Relaxed structures: ZnSnAs2

Films of ZnSnAs2 with (11-20) faces were cut to different thicknesses. Each has the bulk's composition, and bare surfaces. Indices refer to the conventional cell of the ordered crystal (P3m1). The in-plane lattice was held at the bulk's, and all atoms relaxed.

The (11-20) surface of ZnSnAs2 (P3m1), 4.2 Å film, relaxed in PBE (GPAW):
8
Lattice="6.9002 0 0 0 7.2609 0 0 0 15.0981" pbc="T T F"
As 6.078 3.516 6.179
As 2.342 1.265 6.416
Sn 3.708 3.37 7.104
Zn 0.017 1.529 7.356
Zn 0.017 5.16 7.742
Sn 3.708 7.001 7.994
As 2.342 4.896 8.682
As 6.078 7.147 8.919

The (11-20) surface of ZnSnAs2 (P3m1), 6.3 Å film, relaxed in PBE (GPAW):
12
Lattice="6.9002 0 0 0 7.2609 0 0 0 17.1961" pbc="T T F"
As 2.455 1.098 6.294
As 6.169 3.773 6.296
Sn 3.729 3.307 6.823
Zn 0.085 1.553 6.98
Sn 3.457 0.089 8.598
Zn 6.551 4.719 8.598
As 2.346 4.827 8.598
As 6.102 7.209 8.598
Zn 0.085 1.553 10.216
Sn 3.729 3.307 10.373
As 2.455 1.098 10.903
As 6.169 3.773 10.9

The (11-20) surface of ZnSnAs2 (P3m1), 8.4 Å film, relaxed in PBE (GPAW):
16
Lattice="6.9002 0 0 0 7.2609 0 0 0 19.2942" pbc="T T F"
As 6.18 3.746 6.227
As 2.446 1.131 6.371
Sn 3.786 3.299 6.901
Zn 0.094 1.606 7.099
Sn 3.534 0.016 8.54
Zn 6.612 4.776 8.457
As 2.377 4.825 8.565
As 6.159 7.224 8.678
As 6.159 3.593 10.616
As 2.377 1.195 10.729
Zn 6.612 1.146 10.837
Sn 3.534 3.646 10.755
Zn 0.094 5.237 12.195
Sn 3.786 6.93 12.394
As 2.446 4.762 12.923
As 6.18 0.115 13.067
